Relaxed structures from a DFT study of O on P's site in BP (F-43m); neutral

They can include metastable forms, forms that only their symmetry keeps from distorting, and reference structures, such as a clean host or a free molecule. Many lattices were held, and may come from another functional.

A supercell with the defect (32 B, 1 O and 31 P atoms, net moment 1 μB), relaxed in r2SCAN:
64
Lattice="0 9.0641 0 -9.0641 0 0 0 0 9.0641" pbc="T T T"
B -4.53 0 0
B -4.542 4.522 0.002
B 0 4.534 0
B -6.865 2.199 0.2
P -3.392 1.135 1.135
P -1.068 3.348 1.118
P -7.929 5.672 1.135
P -3.411 5.653 1.13
P -1.151 7.913 1.112
P -5.716 7.996 1.118
P -5.657 3.407 1.167
O -7.675 1.389 1.389
B -6.865 0.2 2.199
B -8.864 2.198 2.199
B -4.508 2.281 2.281
B -2.235 4.511 2.266
B -6.783 4.556 2.281
B -4.553 6.829 2.266
B -0.003 6.81 2.253
B -2.254 9.061 2.253
P -1.068 1.118 3.348
P -7.946 7.996 3.348
P -5.657 1.167 3.407
P -7.897 3.407 3.407
P -3.376 3.405 3.406
P -5.659 5.688 3.406
P -1.123 5.666 3.392
P -3.398 7.941 3.392
B -4.542 0.002 4.522
B 0 0 4.535
B -2.235 2.266 4.511
B -9.062 4.522 4.522
B -4.526 4.538 4.538
B -6.798 6.829 4.511
B -2.269 6.795 4.522
B -6.783 2.281 4.557
P -7.929 1.135 5.672
P -3.411 1.13 5.654
P -5.659 3.405 5.689
P -1.123 3.392 5.666
P -7.934 5.653 5.654
P -3.397 5.667 5.667
P -5.672 7.941 5.666
P -1.138 7.926 5.655
B -4.553 2.266 6.83
B -0.003 2.253 6.81
B -6.798 4.511 6.83
B -2.269 4.522 6.795
B -4.542 6.795 6.795
B -0.007 6.775 6.775
B -6.811 9.061 6.81
B -2.289 9.057 6.775
P -1.151 1.112 7.913
P -3.398 3.392 7.941
P -5.672 5.666 7.941
P -1.138 5.655 7.926
P -7.952 7.913 7.913
P -3.409 7.926 7.926
P -5.716 1.118 7.996
P -7.946 3.348 7.996
B -0.161 8.903 8.903
B -2.254 2.253 9.061
B -6.811 6.81 9.061
B -2.289 6.775 9.057

A supercell with the defect (108 B, 1 O and 107 P atoms, net moment 1 μB), relaxed in r2SCAN:
216
Lattice="0 13.5962 0 -13.5962 0 0 0 0 13.5962" pbc="T T T"
B -9.064 0.003 0.002
B -6.797 2.266 0.003
B -13.594 4.532 0.002
B -9.066 4.53 0.009
B -4.525 4.525 -0.001
B -11.33 6.799 0.003
B -6.802 6.794 0.001
B -9.071 9.071 -0.001
B -11.398 2.198 0.204
P -7.93 1.138 1.138
P -3.392 1.128 1.128
P -1.062 3.339 1.117
P -5.66 3.398 1.135
P -3.378 5.644 1.131
P -12.458 5.666 1.138
P -7.931 5.665 1.14
P -10.199 7.936 1.135
P -5.67 7.926 1.132
P -1.133 7.929 1.132
P -12.468 10.204 1.128
P -7.952 10.219 1.131
P -3.413 10.183 1.128
P -1.152 12.444 1.109
P -10.257 12.534 1.117
P -5.667 12.464 1.132
P -10.187 3.409 1.169
O -12.203 1.393 1.395
B -11.398 0.206 2.198
B -13.39 2.198 2.198
B -0.006 11.344 2.249
B -2.252 13.59 2.249
B -6.797 0.003 2.266
B -9.041 2.285 2.284
B -4.523 2.263 2.262
B -6.788 4.537 2.269
B -2.224 4.494 2.264
B -11.311 4.555 2.284
B -13.593 6.799 2.266
B -9.059 6.808 2.269
B -4.52 6.79 2.264
B -11.334 9.073 2.262
B -6.806 9.076 2.264
B -2.266 9.065 2.261
B -4.532 11.33 2.261
B -9.102 11.372 2.264
P -1.063 1.117 3.341
P -12.479 12.533 3.341
P -5.66 1.134 3.398
P -10.187 1.169 3.41
P -12.427 3.409 3.41
P -7.914 3.41 3.411
P -3.382 3.391 3.391
P -10.186 5.682 3.411
P -5.656 5.666 3.4
P -1.122 5.657 3.396
P -12.462 7.936 3.398
P -7.93 7.94 3.4
P -3.395 7.929 3.396
P -10.205 10.214 3.391
P -5.667 10.201 3.396
P -1.132 10.204 3.391
P -7.939 12.474 3.396
P -3.392 12.465 3.391
B -13.594 0.002 4.532
B -9.066 0.009 4.529
B -4.525 0 4.525
B -6.788 2.27 4.536
B -2.224 2.264 4.494
B -13.587 4.53 4.529
B -9.055 4.541 4.54
B -4.52 4.529 4.528
B -11.327 6.808 4.536
B -6.794 6.802 4.532
B -2.261 6.794 4.526
B -9.067 9.076 4.528
B -4.532 9.064 4.527
B 0 9.071 4.525
B -6.803 11.335 4.526
B -2.265 11.332 4.527
B -11.332 11.372 4.494
B -11.311 2.285 4.554
P -3.378 1.13 5.645
P -12.466 10.218 5.645
P -12.458 1.138 5.666
P -7.931 1.14 5.665
P -10.186 3.41 5.683
P -5.656 3.4 5.666
P -1.122 3.396 5.657
P -12.456 5.665 5.665
P -7.926 5.671 5.671
P -3.394 5.663 5.663
P -10.197 7.94 5.666
P -5.663 7.933 5.665
P -1.13 7.93 5.66
P -7.933 10.203 5.663
P -3.399 10.197 5.66
P -10.2 12.474 5.657
P -5.666 12.466 5.66
P -1.132 12.464 5.661
B -11.33 0.003 6.799
B -6.802 0.002 6.794
B -2.263 -0.001 6.793
B -13.593 2.266 6.799
B -9.059 2.27 6.808
B -4.52 2.265 6.79
B -11.326 4.537 6.808
B -6.794 4.532 6.802
B -2.261 4.527 6.793
B -13.595 6.794 6.794
B -9.064 6.802 6.802
B -4.53 6.796 6.796
B -11.331 9.076 6.79
B -6.8 9.066 6.796
B -2.267 9.061 6.791
B -9.069 11.335 6.793
B -4.535 11.329 6.791
B -0.001 11.333 6.793
P -10.198 1.134 7.936
P -5.671 1.132 7.926
P -1.133 1.131 7.93
P -12.462 3.398 7.936
P -7.93 3.4 7.941
P -3.395 3.396 7.93
P -10.197 5.666 7.941
P -5.663 5.664 7.933
P -1.13 5.659 7.931
P -12.464 7.926 7.926
P -7.932 7.933 7.933
P -3.399 7.928 7.929
P -10.2 10.201 7.93
P -5.668 10.197 7.929
P -1.134 10.193 7.923
P -12.465 12.463 7.93
P -7.937 12.466 7.931
P -3.404 12.462 7.923
B -9.071 0 9.07
B -11.334 2.263 9.072
B -6.806 2.265 9.075
B -2.266 2.262 9.064
B -9.067 4.529 9.076
B -4.532 4.528 9.064
B 0 4.525 9.07
B -11.331 6.79 9.075
B -6.8 6.797 9.065
B -2.267 6.792 9.061
B -9.068 9.064 9.064
B -4.535 9.061 9.061
B -0.003 9.053 9.053
B -11.334 11.33 9.064
B -6.804 11.329 9.061
B -2.271 11.325 9.054
B -4.543 13.593 9.053
B -0.003 13.594 9.063
P -12.468 1.128 10.204
P -7.952 1.13 10.219
P -3.414 1.127 10.183
P -10.205 3.391 10.214
P -5.667 3.396 10.202
P -1.132 3.391 10.205
P -12.466 5.644 10.219
P -7.933 5.663 10.203
P -3.399 5.659 10.197
P -10.2 7.929 10.202
P -5.668 7.928 10.197
P -1.134 7.923 10.193
P -12.469 10.182 10.183
P -7.937 10.197 10.197
P -3.403 10.193 10.193
P -10.205 12.465 10.205
P -5.674 12.462 10.193
P -1.141 12.455 10.187
B -6.803 -0.001 11.333
B -0.006 2.249 11.343
B -4.532 2.262 11.33
B -6.802 4.527 11.335
B -2.264 4.528 11.331
B -9.069 6.794 11.335
B -4.535 6.792 11.329
B -0.001 6.793 11.333
B -11.334 9.065 11.33
B -6.804 9.061 11.329
B -2.271 9.054 11.325
B -9.069 11.332 11.331
B -4.542 11.325 11.325
B -0.008 11.305 11.305
B -11.347 13.59 11.343
B -2.291 13.588 11.305
B -9.101 2.264 11.371
B -11.332 4.495 11.371
P -1.152 1.109 12.443
P -12.487 12.444 12.443
P -10.257 1.116 12.534
P -5.667 1.132 12.464
P -12.48 3.339 12.534
P -7.939 3.396 12.474
P -3.392 3.391 12.465
P -10.2 5.657 12.474
P -5.666 5.66 12.466
P -1.131 5.66 12.465
P -12.465 7.929 12.464
P -7.937 7.93 12.466
P -3.403 7.923 12.462
P -10.205 10.205 12.465
P -5.673 10.193 12.462
P -1.141 10.187 12.456
P -7.936 12.465 12.465
P -3.409 12.455 12.456
B -0.16 13.436 13.433
B -2.252 2.25 13.589
B -2.263 6.793 13.595
B -4.543 9.054 13.593
B -0.002 9.063 13.593
B -11.347 11.344 13.589
B -6.803 11.333 13.595
B -2.29 11.306 13.588
B -4.533 13.594 13.593

A supercell with the defect (32 B, 1 O and 31 P atoms, net moment 1 μB), relaxed in HSE06 with r2SCAN's correction to the forces for the k-mesh:
64
Lattice="0 9.0329 0 -9.0329 0 0 0 0 9.0329" pbc="T T T"
B -6.848 2.185 0.207
P -3.383 1.129 1.131
P -1.065 3.332 1.114
P -3.402 5.631 1.126
P -7.904 5.65 1.131
P -1.152 7.881 1.109
P -5.701 7.968 1.114
P -5.64 3.393 1.163
O -7.647 1.386 1.389
B -6.848 0.21 2.182
B -8.823 2.185 2.182
B -0.003 6.788 2.243
B -2.245 9.03 2.243
B -4.491 2.274 2.271
B -6.759 4.542 2.271
B -2.225 4.495 2.254
B -4.538 6.808 2.254
P -1.065 1.112 3.335
P -7.921 7.968 3.335
P -5.64 1.161 3.395
P -7.872 3.393 3.395
P -3.365 3.392 3.394
P -1.121 5.644 3.381
P -5.641 5.667 3.394
P -3.388 7.911 3.381
B -4.527 0.001 4.503
B 0 0 4.517
B -6.759 2.274 4.539
B -2.225 2.257 4.491
B -9.031 4.506 4.503
B -4.51 4.522 4.519
B -6.776 6.808 4.491
B -2.261 6.772 4.503
P -3.402 1.125 5.633
P -1.121 3.378 5.647
P -7.908 5.631 5.633
P -3.388 5.645 5.647
P -5.655 7.911 5.647
P -1.136 7.896 5.635
P -7.904 1.129 5.653
P -5.641 3.392 5.67
B -0.007 6.75 6.747
B -2.282 9.026 6.748
B -0.003 2.246 6.785
B -4.538 2.257 6.805
B -6.776 4.494 6.805
B -2.261 4.506 6.769
B -4.527 6.772 6.769
B -6.787 9.03 6.785
P -1.152 1.107 7.883
P -3.388 3.378 7.914
P -5.655 5.644 7.914
P -1.136 5.633 7.899
P -7.926 7.881 7.883
P -3.4 7.896 7.899
P -5.701 1.112 7.971
P -7.921 3.332 7.97
B -0.16 8.872 8.869
B -4.513 0 9.03
B -2.245 2.245 9.027
B -4.527 4.506 9.032
B 0 4.52 9.03
B -6.787 6.787 9.027
B -2.282 6.751 9.023

A supercell with the defect (32 B, 1 O and 31 P atoms, net moment 1 μB), relaxed in PBEsol with r2SCAN's correction to the forces for the k-mesh:
64
Lattice="0 9.0421 0 -9.0421 0 0 0 0 9.0421" pbc="T T T"
B -6.859 2.183 0.202
P -3.387 1.13 1.133
P -1.067 3.336 1.118
P -3.405 5.637 1.13
P -7.912 5.655 1.133
P -1.151 7.891 1.116
P -5.706 7.975 1.118
P -5.649 3.393 1.163
O -7.672 1.37 1.371
B -6.857 0.204 2.18
B -8.838 2.185 2.18
B -0.001 6.793 2.248
B -2.249 9.041 2.248
B -4.497 2.276 2.273
B -6.766 4.545 2.273
B -2.227 4.499 2.256
B -4.543 6.815 2.256
P -1.067 1.116 3.338
P -7.926 7.975 3.338
P -5.649 1.16 3.395
P -7.882 3.393 3.395
P -3.37 3.395 3.398
P -1.123 5.65 3.385
P -5.647 5.672 3.398
P -3.392 7.919 3.385
B -4.532 0.002 4.507
B 0.001 0.001 4.521
B -6.766 2.276 4.542
B -2.227 2.259 4.496
B -9.04 4.51 4.507
B -4.515 4.527 4.524
B -6.783 6.815 4.496
B -2.263 6.779 4.509
P -3.405 1.127 5.64
P -7.915 5.637 5.64
P -1.136 7.906 5.643
P -7.911 1.131 5.658
P -5.647 3.395 5.675
P -1.122 3.382 5.652
P -3.391 5.651 5.654
P -5.66 7.92 5.652
B -4.543 2.26 6.812
B -0.001 2.251 6.79
B -6.782 4.499 6.812
B -2.263 4.511 6.776
B -4.531 6.779 6.776
B -0.007 6.76 6.757
B -6.791 9.041 6.79
B -2.282 9.035 6.757
P -1.15 1.114 7.894
P -3.392 3.383 7.922
P -5.659 5.65 7.922
P -1.136 5.639 7.908
P -7.928 7.892 7.894
P -3.403 7.906 7.908
P -5.707 1.116 7.978
P -7.926 3.335 7.978
B -0.156 8.886 8.882
B -4.518 0.001 9.04
B -2.248 2.251 9.038
B -9.041 4.524 9.04
B -4.532 4.51 9.041
B -6.791 6.794 9.038
B -2.282 6.76 9.031
